Relaxed structures: CuInS2

In CuInS2, one In atom in 8 was replaced by Na, Hf or Ta. All runs used one cell of 32 atoms, in which the atoms and the lattice relaxed.

Na substituting for In in CuInS2 (P-4m2), 1 in 8, relaxed in r2SCAN:
{"group": "I-42m", "cell": {"a": 11.147, "c": 10.995}, "sites": [["Cu", "16j", 0.0019, 0.2502, 0.2508], ["In", "2a", 0, 0, 0], ["In", "4c", 0, 0.5, 0], ["In", "8i", 0.2475, 0.2475, 0.4957], ["Na", "2b", 0, 0, 0.5], ["S", "8i", 0.1242, 0.1242, 0.8611], ["S", "8i", 0.1308, 0.1308, 0.3526], ["S", "16j", 0.1241, 0.3743, 0.6378]]}

Na substituting for In in CuInS2 (P-4m2), 1 in 8, relaxed in PBEsol:
{"group": "I-42m", "cell": {"a": 11.053, "c": 10.931}, "sites": [["Cu", "16j", 0.0011, 0.2505, 0.2502], ["In", "2a", 0, 0, 0], ["In", "4c", 0, 0.5, 0], ["In", "8i", 0.2474, 0.2474, 0.4958], ["Na", "2b", 0, 0, 0.5], ["S", "8i", 0.1243, 0.1243, 0.8591], ["S", "8i", 0.1306, 0.1306, 0.3505], ["S", "16j", 0.1242, 0.3743, 0.6399]]}

Na substituting for In in CuInS2 (P-4m2), 1 in 8, relaxed in r2SCAN+SOC:
{"group": "I-42m", "cell": {"a": 11.146, "c": 10.993}, "sites": [["Cu", "16j", 0.002, 0.2502, 0.2508], ["In", "2a", 0, 0, 0], ["In", "4c", 0, 0.5, 0], ["In", "8i", 0.2476, 0.2476, 0.4957], ["Na", "2b", 0, 0, 0.5], ["S", "8i", 0.1242, 0.1242, 0.8611], ["S", "8i", 0.1308, 0.1308, 0.3527], ["S", "16j", 0.1241, 0.3742, 0.6378]]}

Hf substituting for In in CuInS2 (P-4m2), 1 in 8, relaxed in r2SCAN:
{"group": "I-42m", "cell": {"a": 11.217, "c": 10.847}, "sites": [["Cu", "16j", 0, 0.2496, 0.2516], ["Hf", "2b", 0, 0, 0.5], ["In", "2a", 0, 0, 0], ["In", "4c", 0, 0.5, 0], ["In", "8i", 0.2468, 0.2468, 0.0008], ["S", "8i", 0.1226, 0.1226, 0.3668], ["S", "8i", 0.1234, 0.1234, 0.8585], ["S", "16j", 0.1241, 0.3744, 0.1405]]}

Hf substituting for In in CuInS2 (P-4m2), 1 in 8, relaxed in PBEsol:
{"group": "I-42m", "cell": {"a": 11.124, "c": 10.774}, "sites": [["Cu", "16j", 0.0001, 0.2492, 0.7475], ["Hf", "2b", 0, 0, 0.5], ["In", "2a", 0, 0, 0], ["In", "4c", 0, 0.5, 0], ["In", "8i", 0.2466, 0.2466, 0.001], ["S", "8i", 0.1226, 0.1226, 0.3652], ["S", "8i", 0.1234, 0.1234, 0.8563], ["S", "16j", 0.1239, 0.3742, 0.1427]]}

Hf substituting for In in CuInS2 (P-4m2), 1 in 8, relaxed in r2SCAN+SOC:
{"group": "I-42m", "cell": {"a": 11.214, "c": 10.846}, "sites": [["Cu", "16j", 0, 0.2496, 0.7483], ["Hf", "2b", 0, 0, 0.5], ["In", "2a", 0, 0, 0], ["In", "4c", 0, 0.5, 0], ["In", "8i", 0.2468, 0.2468, 0.0008], ["S", "8i", 0.1226, 0.1226, 0.3668], ["S", "8i", 0.1234, 0.1234, 0.8586], ["S", "16j", 0.1241, 0.3743, 0.1405]]}

Ta substituting for In in CuInS2 (P-4m2), 1 in 8, relaxed in r2SCAN:
{"group": "I-42m", "cell": {"a": 11.192, "c": 10.803}, "sites": [["Cu", "16j", 0.0009, 0.2491, 0.2524], ["In", "2a", 0, 0, 0], ["In", "4c", 0, 0.5, 0], ["In", "8i", 0.2485, 0.2485, 0.9978], ["S", "8i", 0.1179, 0.1179, 0.3695], ["S", "8i", 0.1229, 0.1229, 0.8582], ["S", "16j", 0.1245, 0.3739, 0.1408], ["Ta", "2b", 0, 0, 0.5]]}

Ta substituting for In in CuInS2 (P-4m2), 1 in 8, relaxed in PBEsol:
{"group": "I-42m", "cell": {"a": 11.105, "c": 10.735}, "sites": [["Cu", "16j", 0.001, 0.2489, 0.2527], ["In", "2a", 0, 0, 0], ["In", "4c", 0, 0.5, 0], ["In", "8i", 0.2483, 0.2483, 0.9977], ["S", "8i", 0.1173, 0.1173, 0.3676], ["S", "8i", 0.1227, 0.1227, 0.856], ["S", "16j", 0.1246, 0.3739, 0.143], ["Ta", "2b", 0, 0, 0.5]]}

Ta substituting for In in CuInS2 (P-4m2), 1 in 8, relaxed in r2SCAN+SOC:
{"group": "I-42m", "cell": {"a": 11.189, "c": 10.803}, "sites": [["Cu", "16j", 0.0009, 0.249, 0.2525], ["In", "2a", 0, 0, 0], ["In", "4c", 0, 0.5, 0], ["In", "8i", 0.2484, 0.2484, 0.9979], ["S", "8i", 0.118, 0.118, 0.3695], ["S", "8i", 0.123, 0.123, 0.8583], ["S", "16j", 0.1245, 0.3739, 0.1407], ["Ta", "2b", 0, 0, 0.5]]}

Ta substituting for In in CuInS2 (P-4m2), 1 in 8, relaxed in HSEsol:
{"group": "I-42m", "cell": {"a": 11.112, "c": 10.723}, "sites": [["Cu", "16j", 0.0006, 0.2494, 0.2519], ["In", "2a", 0, 0, 0], ["In", "4c", 0, 0.5, 0], ["In", "8i", 0.2484, 0.2484, 0.998], ["S", "8i", 0.1189, 0.1189, 0.3704], ["S", "8i", 0.1231, 0.1231, 0.8602], ["S", "16j", 0.1245, 0.374, 0.1387], ["Ta", "2b", 0, 0, 0.5]]}
